Computed properties of NbSiBi (P4/nmm)

This crystal was modelled from NbSiAs (P4/nmm) by replacing As by Bi.

PBEsol: plane-wave DFT (VASP), gave the structure
PET-OMat-S: machine-learned potential, relaxed for itself
r2SCAN: meta-GGA DFT (VASP), relaxed for itself

Computing times, on virtual CPUs of a shared Intel Xeon server
Method | k-points | One run
PBEsol (VASP) | 11×11×5 | 72 s on 1 CPU
r2SCAN (VASP) | 11×11×5 | 4 min on 1 CPU
PET-OMat-S | n/a | under 1 s on 1 CPU
One run is the wall time to compute the 6-atom cell from scratch, at fixed geometry with those k-points, plus any analysis of its bands, orbitals and charges, which differs between methods.

The density of states is a broadened average over interpolated bands, and can be 20% or more from the value at the Fermi level itself.

The crystal is tetragonal (P4/nmm). Its primitive cell in extended XYZ format, in Å:
6
Lattice="3.7007 0 0 0 3.7007 0 0 0 8.3689" pbc="T T T"
Si 1.85 1.85 0
Si 0 0 0
Bi 1.85 0 5.221
Bi 0 1.85 3.148
Nb 0 1.85 6.444
Nb 1.85 0 1.924

At 0 K, PBEsol finds no imaginary vibration at the zone centre.

Property | Method and value
Formation energy (eV/atom) | PBEsol gives −0.287, PET-OMat-S gives −0.179
Volume per atom (Å³) | PBEsol gives 19.10, PET-OMat-S gives 19.93, r2SCAN gives 19.57
Bulk modulus (GPa) | PBEsol gives 126, PET-OMat-S gives 110, r2SCAN gives 119
Density of states at E_F (states/eV per atom) | PBEsol gives 0.28, r2SCAN gives 0.27
Shear modulus (GPa) | PBEsol gives 89, PET-OMat-S gives 75, r2SCAN gives 85
Debye temperature from elasticity (K) | PBEsol gives 375, PET-OMat-S gives 348, r2SCAN gives 369
Highest phonon at Γ (cm⁻¹) | PBEsol gives 364, PET-OMat-S gives 343, r2SCAN gives 366

It has no band gap in PBEsol, and the states at the Fermi level are mainly Nb d.